Relaxed structures: PdNiSi2

In PdNiSi2, one Si atom in 16 (6-fold site) was replaced by As or Sb. All runs used one cell of 32 atoms, in which the atoms and the lattice relaxed.

As substituting for Si (6-fold site) in PdNiSi2 (P21/m), 1 in 16, relaxed in PBE:
32
Lattice="-5.3804 0 5.8951 5.4263 0 5.9377 -5.4033 6.9211 -0.0213" pbc="T T T"
Pd -5.384 6.056 1.118
Ni -2.733 2.575 1.827
Si 1.148 0.878 2.479
Si -4.255 4.313 2.458
Si -1.087 2.613 3.427
As -6.559 6.056 3.412
Ni -2.666 0.924 4.105
Ni 2.763 0.854 4.088
Ni -2.64 4.336 4.067
Pd 0.066 0.918 4.782
Pd -5.337 4.273 4.761
Pd 0.038 4.34 4.755
Si -3.546 2.613 5.444
Si -8.936 6.056 5.405
Si -3.559 6.056 5.412
Si 1.857 2.578 5.465
Si -1.81 0.882 6.402
Si 3.585 0.861 6.383
Si -7.214 4.308 6.38
Si -1.818 4.33 6.361
Pd -5.408 6.056 7.044
Pd -5.403 2.568 7.059
Pd 0.001 2.623 7.081
Ni -2.71 2.616 7.744
Ni -8.109 6.056 7.719
Ni -2.746 6.056 7.669
Si 1.126 0.874 8.407
Si -4.278 4.317 8.386
Si -1.064 2.578 9.343
Si -6.46 6.056 9.307
Ni -2.643 4.267 10.022
Pd 0.061 0.85 10.671

Sb substituting for Si (6-fold site) in PdNiSi2 (P21/m), 1 in 16, relaxed in PBE:
32
Lattice="-5.401 0 5.9503 5.4464 0 5.9927 -5.4237 6.9408 -0.0212" pbc="T T T"
Pd -5.362 6.073 1.088
Ni -2.744 2.567 1.862
Si 1.183 0.88 2.494
Si -4.24 4.326 2.472
Sb -6.596 6.073 3.45
Si -1.087 2.627 3.454
Ni 2.776 0.868 4.124
Ni -2.648 4.338 4.103
Ni -2.717 1.018 4.188
Pd -5.334 4.223 4.838
Pd 0.026 4.356 4.786
Pd 0.089 0.982 4.859
Si -8.964 6.073 5.424
Si -3.6 6.073 5.415
Si -3.554 2.639 5.557
Si 1.87 2.566 5.578
Si 3.603 0.857 6.424
Si -7.232 4.297 6.447
Si -1.821 4.349 6.403
Si -1.808 0.908 6.468
Pd -5.428 2.556 7.144
Pd -5.441 6.073 7.111
Pd -0.005 2.649 7.165
Ni -2.819 6.073 7.616
Ni -2.721 2.639 7.833
Ni -8.116 6.073 7.757
Si 1.134 0.873 8.488
Si -4.29 4.333 8.467
Si -1.064 2.579 9.426
Si -6.5 6.073 9.39
Ni -2.694 4.188 10.16
Pd 0.049 0.85 10.757
